Relaxed structures: CaHg

In CaHg, one Hg atom in 16 was replaced by Ga, Ag or In. All runs used one cell of 32 atoms, in which the atoms and the lattice relaxed.

Ag substituting for Hg in CaHg (Pm-3m), 1 in 16, relaxed in r2SCAN (VASP):
{"group": "Fm-3m", "cell": {"a": 15.021}, "sites": [["Ag", "4a", 0, 0, 0], ["Ca", "32f", 0.1248, 0.1248, 0.1248], ["Ca", "32f", 0.1249, 0.1249, 0.3751], ["Hg", "4b", 0, 0, 0.5], ["Hg", "8c", 0.25, 0.25, 0.25], ["Hg", "24d", 0, 0.25, 0.25], ["Hg", "24e", 0, 0, 0.2492]]}

Ag substituting for Hg in CaHg (Pm-3m), 1 in 16, relaxed in PBEsol (Quantum ESPRESSO):
{"group": "Fm-3m", "cell": {"a": 14.845}, "sites": [["Ag", "4a", 0, 0, 0], ["Ca", "32f", 0.1245, 0.1245, 0.1245], ["Ca", "32f", 0.125, 0.125, 0.375], ["Hg", "4b", 0, 0, 0.5], ["Hg", "8c", 0.25, 0.25, 0.25], ["Hg", "24d", 0, 0.25, 0.25], ["Hg", "24e", 0, 0, 0.2498]]}

In substituting for Hg in CaHg (Pm-3m), 1 in 16, relaxed in r2SCAN (VASP):
{"group": "Fm-3m", "cell": {"a": 15.066}, "sites": [["Ca", "32f", 0.1247, 0.1247, 0.3753], ["Ca", "32f", 0.1264, 0.1264, 0.1264], ["Hg", "4b", 0, 0, 0.5], ["Hg", "8c", 0.25, 0.25, 0.25], ["Hg", "24d", 0, 0.25, 0.25], ["Hg", "24e", 0, 0, 0.2479], ["In", "4a", 0, 0, 0]]}

In substituting for Hg in CaHg (Pm-3m), 1 in 16, relaxed in PBEsol (Quantum ESPRESSO):
{"group": "Fm-3m", "cell": {"a": 14.891}, "sites": [["Ca", "32f", 0.1248, 0.1248, 0.3752], ["Ca", "32f", 0.1264, 0.1264, 0.1264], ["Hg", "4b", 0, 0, 0.5], ["Hg", "8c", 0.25, 0.25, 0.25], ["Hg", "24d", 0, 0.25, 0.25], ["Hg", "24e", 0, 0, 0.2477], ["In", "4a", 0, 0, 0]]}
